Hf6MoCo5 (Immm)

Hf6MoCo5 was built from Ti6MoCo5 (Immm) by replacing Ti by Hf.

How was it computed?
We optimised the atoms and lattice with plane-wave r2SCAN in VASP, keeping the symmetry. For comparison we relaxed it with PBEsol (VASP) and the machine-learned potential SevenNet-0.

Computing times, on virtual CPUs of a shared Intel Xeon server
Method | k-points | One run
r2SCAN (VASP) | 7×7×7 | 18 min on 16 CPUs
PBEsol (VASP) | 7×7×7 | 4.6 min on 16 CPUs
SevenNet-0 | n/a | under 1 s on 1 CPU
One run is the wall time to compute the 12-atom cell from scratch, at fixed geometry with those k-points, plus any analysis of its bands, orbitals and charges, which differs between methods.

r2SCAN tends to overstate a metal's moments. The density of states is a broadened average over interpolated bands, and can be 20% or more from the value at the Fermi level itself. The spins were started parallel, and another order may lie lower.

What does the calculation predict?
Formation energy (eV/atom): r2SCAN gives −0.366, PBEsol gives −0.359, SevenNet-0 gives −0.385
Spin moment per atom (μB): r2SCAN gives 0.29, PBEsol gives 0.14
Volume per atom (Å³): r2SCAN gives 16.12, PBEsol gives 15.41, SevenNet-0 gives 16.21
Density of states within 0.4 eV of E_F (states/eV per atom): r2SCAN gives 0.49, PBEsol gives 0.78

It has no band gap in r2SCAN, and the states at the Fermi level are mainly Hf d and Co d.

What is known of its stability?
At 0 K, SevenNet-0 finds it unstable, with imaginary vibration at the zone centre (down to 53i cm⁻¹).

Where are the atoms?
data_Hf6MoCo5
_symmetry_space_group_name_H-M 'Immm'
_symmetry_Int_Tables_number 71
_cell_length_a 4.505
_cell_length_b 6.356
_cell_length_c 13.515
_cell_angle_alpha 90
_cell_angle_beta 90
_cell_angle_gamma 90
loop_
_atom_site_label
_atom_site_fract_x
_atom_site_fract_y
_atom_site_fract_z
Hf1 0 0.2528 0
Hf2 0 0.2488 0.3321
Co1 0 0 0.5
Co2 0 0 0.1674
Co3 0 0.5 0.168
Mo1 0.5 0 0